Relaxed structures: Hg2STe

A uniaxial stress strained Hg2STe along [001]. Positive strain is tensile. The atoms and the rest of the lattice relaxed, so that the only stress is the imposed one.

Hg2STe (P-4m2), +0.5% uniaxial strain along [001], relaxed in PBEsol (GPAW):
{"group": "P-4m2", "cell": {"a": 4.386, "c": 6.215}, "sites": [["Hg", "2g", 0, 0.5, 0.2233], ["S", "1a", 0, 0, 0], ["Te", "1c", 0.5, 0.5, 0.5]]}

Hg2STe (P-4m2), +1% uniaxial strain along [001], relaxed in PBEsol (GPAW):
{"group": "P-4m2", "cell": {"a": 4.377, "c": 6.246}, "sites": [["Hg", "2g", 0, 0.5, 0.2235], ["S", "1a", 0, 0, 0], ["Te", "1c", 0.5, 0.5, 0.5]]}

Hg2STe (P-4m2), +1.5% uniaxial strain along [001], relaxed in PBEsol (GPAW):
{"group": "P-4m2", "cell": {"a": 4.368, "c": 6.277}, "sites": [["Hg", "2g", 0, 0.5, 0.2236], ["S", "1a", 0, 0, 0], ["Te", "1c", 0.5, 0.5, 0.5]]}

Hg2STe (P-4m2), +1.5% uniaxial strain along [001], other dimensions held, relaxed in PBEsol (GPAW):
{"group": "P-4m2", "cell": {"a": 4.395, "c": 6.277}, "sites": [["Hg", "2g", 0, 0.5, 0.2238], ["S", "1a", 0, 0, 0], ["Te", "1c", 0.5, 0.5, 0.5]]}
